Relaxed structures: TiWN2

The amount of O in TiWN2 was varied, by putting it in place of one N atom (next to 1 Ti and 3 W) in cells of 32 and 8 atoms. In each cell the atoms and the lattice relaxed.

O substituting for N (next to 1 Ti and 3 W) in TiWN2 (P3m1), 6.25% O, relaxed in r2SCAN (VASP):
{"group": "P3m1", "cell": {"a": 6.14, "c": 11.723}, "sites": [["N", "1a", 0, 0, 0.5025], ["N", "1c", "2/3", "1/3", 0.256], ["N", "1c", "2/3", "1/3", 0.7634], ["N", "3d", 0.0081, 0.5041, 0.0152], ["N", "3d", 0.1731, 0.3463, 0.7618], ["N", "3d", 0.1735, 0.3471, 0.2606], ["N", "3d", 0.5014, 0.0029, 0.4925], ["O", "1a", 0, 0, 0.0491], ["Ti", "1a", 0, 0, 0.2149], ["Ti", "1c", "2/3", "1/3", 0.4236], ["Ti", "3d", 0.0018, 0.5009, 0.1843], ["Ti", "3d", 0.1636, 0.3272, 0.4319], ["W", "1a", 0, 0, 0.6684], ["W", "1c", "2/3", "1/3", 0.929], ["W", "3d", 0.1548, 0.3097, 0.9227], ["W", "3d", 0.5026, 0.0051, 0.6619]]}

O substituting for N (next to 1 Ti and 3 W) in TiWN2 (P3m1), 6.25% O, relaxed in PBEsol (VASP):
{"group": "P3m1", "cell": {"a": 6.085, "c": 11.708}, "sites": [["N", "1a", 0, 0, 0.5022], ["N", "1c", "2/3", "1/3", 0.2579], ["N", "1c", "2/3", "1/3", 0.7621], ["N", "3d", 0.0078, 0.5039, 0.0173], ["N", "3d", 0.1722, 0.3444, 0.7603], ["N", "3d", 0.1726, 0.3453, 0.2607], ["N", "3d", 0.501, 0.002, 0.4949], ["O", "1a", 0, 0, 0.0438], ["Ti", "1a", 0, 0, 0.2099], ["Ti", "1c", "2/3", "1/3", 0.4245], ["Ti", "3d", 0.0003, 0.5002, 0.1853], ["Ti", "3d", 0.1644, 0.3289, 0.43], ["W", "1a", 0, 0, 0.6679], ["W", "1c", "2/3", "1/3", 0.9284], ["W", "3d", 0.1584, 0.3168, 0.9233], ["W", "3d", 0.5024, 0.0047, 0.6626]]}

O substituting for N (next to 1 Ti and 3 W) in TiWN2 (P3m1), 25% O, relaxed in r2SCAN (VASP):
8
Lattice="3.0217 0 0 -1.5109 2.6169 0 0 0 12.0531" pbc="T T T"
O 0 1.745 0.383
Ti 0 1.745 2.358
N 1.511 0.872 3.17
Ti 1.511 0.872 5.167
N 0 1.745 5.971
W 0 1.745 7.946
N 1.511 0.872 9.126
W 1.511 0.872 11.078

O substituting for N (next to 1 Ti and 3 W) in TiWN2 (P3m1), 25% O, relaxed in PBEsol (VASP):
8
Lattice="3.0032 0 0 -1.5016 2.6008 0 0 0 11.9887" pbc="T T T"
O 0 1.734 0.364
Ti 0 1.734 2.348
N 1.502 0.867 3.144
Ti 1.502 0.867 5.125
N 0 1.734 5.957
W 0 1.734 7.913
N 1.502 0.867 9.078
W 1.502 0.867 11.027
